Relaxed structures: Pt3SeS5

In a sheet of Pt3SeS5, a fraction x of the Pt atoms was replaced by Pd. Every composition used one cell of 9 atoms with 3 of these sites, and the atoms and the in-plane lattice relaxed.

A sheet of PdPt2SeS5, relaxed in PBEsol (VASP):
9
Lattice="6.1475 0.0007 0 -3.0731 5.3228 0 0 0 15.5953" pbc="T T F"
Se -3.069 5.315 6.511
S 3.075 1.778 6.665
S -0.003 3.549 6.665
Pt 4.075 0.001 7.871
Pt 1.036 1.795 7.871
Pd -2.037 3.529 7.876
S 2.027 0.004 9.085
S -1.012 1.753 9.085
S 2.058 3.57 9.085

A sheet of Pd2PtSeS5, relaxed in PBEsol (VASP):
9
Lattice="6.1295 0.0006 0 -3.0642 5.3086 0 0 0 15.6168" pbc="T T F"
Se 3.06 5.3 6.521
S 3.069 1.771 6.672
S -0.001 3.543 6.672
Pd 4.063 0.001 7.886
Pt 1.034 1.79 7.881
Pd -2.031 3.519 7.886
S 2.019 0.003 9.1
S -1.007 1.75 9.1
S 2.055 3.559 9.099

A sheet of Pd3SeS5, relaxed in PBEsol (VASP):
9
Lattice="6.1121 0 0 -3.056 5.2932 0 0 0 15.6382" pbc="T T F"
Se 0 0 6.532
S 3.056 1.764 6.679
S 0 3.529 6.679
Pd 4.051 0 7.896
Pd 1.031 1.785 7.896
Pd -2.026 3.508 7.896
S 2.012 0 9.114
S -1.006 1.743 9.114
S 2.05 3.55 9.114
